Computed properties of AgGa6Sn (Amm2)

AgGa6Sn was modelled from AgGa6Sn (P4/mmm) by rearranging the Ag and Sn atoms into a pattern of space group Amm2.

How was it computed?
Structure relaxed by PBEsol in the program GPAW. Relaxed separately: the machine-learned potential MACE-MPA-0.

Computing times, on virtual CPUs of a shared Intel Xeon server
Method | k-points | One run
PBEsol (GPAW) | 6×4×6 | 4.8 min on 8 CPUs
r2SCAN (VASP) | 6×4×6 | not given
MACE-MPA-0 | n/a | under 1 s on 1 CPU
One run is the wall time to compute the 24-atom cell from scratch, at fixed geometry with those k-points, plus any analysis of its bands, orbitals and charges, which differs between methods.

The density of states is a broadened average over interpolated bands, and can be 20% or more from the value at the Fermi level itself. The k-mesh alone can make changes of about 3% in the density of states, so its trend here is hardly resolved.

Where are the atoms?
The crystal is orthorhombic, Amm2 (No. 38), with a = 8.052 Å, b = 6.077 Å, c = 18.394 Å. Its sites are Ga 2a (0, 0, 0.4950), 2a (0, 0, 0.8399), 2a (0, 0, 0.1584), 2b (1/2, 0, 0.4978), 2b (1/2, 0, 0.8427), 2b (1/2, 0, 0.1607), 8f (0.242, 0.257, 0.4194), 8f (0.231, 0.241, 0.2542), 8f (0.256, 0.243, 0.0757); Ag 2a (0, 0, 0.0027), 2a (0, 0, 0.3386), 2b (1/2, 0, 0.9974); Sn 2a (0, 0, 0.6602), 2b (1/2, 0, 0.3328), 2b (1/2, 0, 0.6764).

What is known of its stability?
At 0 K, MACE-MPA-0 finds a vibration that is very soft or unstable. In PBEsol another ordering, of space group Cmmm, lies 2 meV/atom lower.

What does the calculation predict?
Method | Formation energy (eV/atom) | Volume per atom (Å³) | Density of states within 0.4 eV of E_F (states/eV per atom)
PBEsol | 0.015 | 18.75 | 0.37
MACE-MPA-0 | 0.031 | 19.98 | n/a

It has no band gap in PBEsol, and the states at the Fermi level are mainly Ga p and Ga s.